Zr3NbFe4P4 (Pm)

Zr3NbFe4P4 was built from ZrFeP (Pnma) by replacing 25% of the Zr by Nb in an ordered pattern.

How was it computed?
Our DFT code relaxed the cell in r2SCAN, with our DFT code's soft PAW datasets, plane waves to 500 eV, Gaussian smearing of 0.1 eV. A copy was also relaxed with the hybrid HSE06 (our DFT code) and PBEsol (our DFT code).

Computing times, on virtual CPUs of a shared AMD EPYC server
Method | k-points | One run
r2SCAN (our DFT code) | 6×9×5 | 2.5 min on 1 CPU
PBEsol (our DFT code) | 6×9×5 | 1.8 min on 1 CPU
r2SCAN (our DFT code, second run) | 6×9×5 | 1.8 min on 1 CPU
mBEEF (VASP) | 6×9×5 | not given
HSE06 (our DFT code) | 6×9×5 | 1.7 min on 8 CPUs
One run is the wall time to compute the 12-atom cell from scratch, at fixed geometry with those k-points, plus any analysis of its bands, orbitals and charges, which differs between methods.

The properties listed below are for a state with no moment on Fe. The formation energy's elemental references include orthorhombic P. HSE06 tends to make a metal's bands too wide and its moments too large, so a GGA is often nearer to measurement. The density of states is a broadened average over interpolated bands, and can be 20% or more from the value at the Fermi level itself.

Where are the atoms?
The crystal is monoclinic (Pm). Its primitive cell in extended XYZ format, in Å:
12
Lattice="6.2592 0 -0.0098 0 3.7035 0 -0.0111 0 6.9829" pbc="T T T"
P 4.893 0.926 2.766
P 1.39 2.778 4.281
P 4.444 2.778 6.168
P 1.771 0.926 0.77
Fe 4.021 0.926 0.383
Fe 2.222 2.778 6.523
Fe 5.356 2.778 3.943
Fe 0.905 0.926 3.07
Nb 3.205 0.926 4.753
Zr 3.048 2.778 2.207
Zr 6.16 2.778 1.3
Zr 0.074 0.926 5.675

What does the calculation predict?
Formation energy (eV/atom): r2SCAN gives −0.916, HSE06 gives −0.696, PBEsol gives −1.159
Volume per atom (Å³): r2SCAN gives 13.49, HSE06 gives 13.27, PBEsol gives 13.25
Bulk modulus (GPa): r2SCAN gives 222, PBEsol gives 230
Density of states within 0.4 eV of E_F (states/eV per atom): r2SCAN gives 0.61, HSE06 gives 0.32, PBEsol gives 0.68

It has no band gap in r2SCAN, and the states at the Fermi level are mainly Fe d and Zr d. It has none in HSE06 either.

What is known of its stability?
At 0 K, PBEsol finds no imaginary vibration at the zone centre.